Crystal record: Sr4Co6SO16 (Fmm2)

The starting structure is that of Sr4Al6SO16 (I-43m), with Al replaced by Co.

Method
VASP relaxed the atoms and the lattice in PBE+U, with PBE PAW potentials (O, S, Co, Sr_sv), a 520 eV cutoff, Gaussian smearing of 0.05 eV, U = 3.32 eV on Co d and 4×4×4 k-points along the computed cell's own vectors. r2SCAN was run once at that geometry, with no U, from the same starting spins. The spins are collinear and spin–orbit coupling is left out, so no moment has an orbital part. An atom's moment is the part within a sphere round it, so the atoms' moments needn't add up to the cell's. In a test, such moments on V to Ni lay typically 0.2 to 0.4 μB from measured ordered moments. In a test, a search of spin orders like the one below ended with antiparallel spins for three in four known antiferromagnets, and with parallel ones for seven in eight ferromagnets.

Computing times, on virtual CPUs of a shared Intel Xeon server
Method | k-points | Work | Runs | Total CPU time
PBE+U (VASP) | 4×4×4 | 1 cell of 27 atoms, relaxed | 18 | 31 h
r2SCAN (VASP) | 4×4×4 | 1 cell of 27 atoms, fixed geometry | 1 | 3.1 h
A total includes any relaxation, mostly from another method's geometry, and further runs for band edges, spin states, other properties or references, whose cells and meshes can differ.

A machine-learned potential finds that the relaxed structure, once disturbed, distorts and gains about 31 meV per atom or more. The PBE+U formation energy is against the pure elements, each relaxed by the same method but with no U on Co. It includes the fitted corrections of Wang et al. (2021) that the Materials Project uses: −0.687 eV for each O and −1.638 eV for each Co. In a test on known compounds, such values lay typically 0.05 eV per atom from measured enthalpies, and over 0.18 in one case of ten. It doesn't show whether the crystal is stable against other compounds.

Structure
The crystal is orthorhombic (Fmm2). Its 27-atom cell in extended XYZ format, in Å:
27
Lattice="-4.7622 4.7622 4.7939 4.7622 -4.7622 4.7939 4.7598 4.7598 -4.7939" pbc="T T T"
O 5.134 -1.628 1.652
O -0.369 3.088 3.132
O 5.129 1.672 -1.662
O 1.63 1.63 4.447
O 1.626 4.388 1.652
O 1.672 5.129 -1.662
O 3.13 3.13 -0.347
O -1.628 5.134 1.652
O -1.635 1.635 5.182
O 3.088 -0.369 3.132
O 1.635 -1.635 5.182
O 3.896 3.896 3.883
O 3.898 -3.898 5.612
O -3.898 3.898 5.612
O 0.863 0.863 8.677
O 4.388 1.626 1.652
S 0 0 9.54
Co 4.76 2.379 0.022
Co -0.001 4.761 2.397
Co 2.379 4.76 0.022
Co 0 2.381 4.816
Co 2.381 0 4.816
Co 4.761 -0.001 2.397
Sr 2.856 -2.856 2.9
Sr 2.887 2.887 -2.848
Sr -2.856 2.856 2.9
Sr 1.873 1.873 1.945

Spin moments in μB, in the same order of atoms:
PBE+U: −0.02 0.30 0.30 0.00 0.02 −0.30 0.00 0.02 0.00 −0.30 0.00 0.00 0.00 0.00 0.00 −0.02 0.00 2.88 2.94 −2.88 2.88 −2.88 −2.94 0.00 0.00 0.00 0.00
r2SCAN: −0.03 0.34 0.34 0.00 0.03 −0.34 0.00 0.03 0.00 −0.34 0.00 0.00 0.00 0.00 0.00 −0.03 0.00 2.78 2.85 −2.78 2.78 −2.78 −2.85 0.00 0.00 0.00 0.00

Results
Property | Method and value
Net spin moment of the 27-atom cell | PBE+U gives 0.00 μB, r2SCAN gives 0.00 μB
Formation energy | PBE+U gives −2.022 eV/atom
Volume | PBE+U gives 16.10 Å³ per atom

In PBE+U the state given has antiparallel spins that cancel, and a gap at the computed k-points. Its spins started with sizes of 4 μB on Co. The crystal was first relaxed from a start with parallel spins, and two other patterns of signs were then tried at that geometry. The lower lay 204 meV per atom of Co below the first state, so it was relaxed in its turn and is the one given. The first had parallel spins, with a net moment of 22.11 μB for this cell. An order that wasn't tried may lie lower. The relaxation kept the symmetry of the atoms and their starting spins. Any distortions of under 0.02 Å were then averaged out. The crystal started in the space group I-43m and ended in Fmm2. That change may belong to this one state at 0 K, and need not be seen in a sample.